Relaxed structures: PdNi6Al

In PdNi6Al, every Pd atom was replaced by Co, Pt or Au. Each began in the structure of PdNi6Al, and the atoms and the lattice relaxed within its symmetry.

CoNi6Al (P4/mmm), spin-polarized, relaxed in PBEsol (Quantum ESPRESSO):
{"group": "P4/mmm", "cell": {"a": 3.489, "c": 7.004}, "sites": [["Al", "1a", 0, 0, 0], ["Co", "1b", 0, 0, 0.5], ["Ni", "1c", 0.5, 0.5, 0], ["Ni", "1d", 0.5, 0.5, 0.5], ["Ni", "4i", 0, 0.5, 0.2566]]}
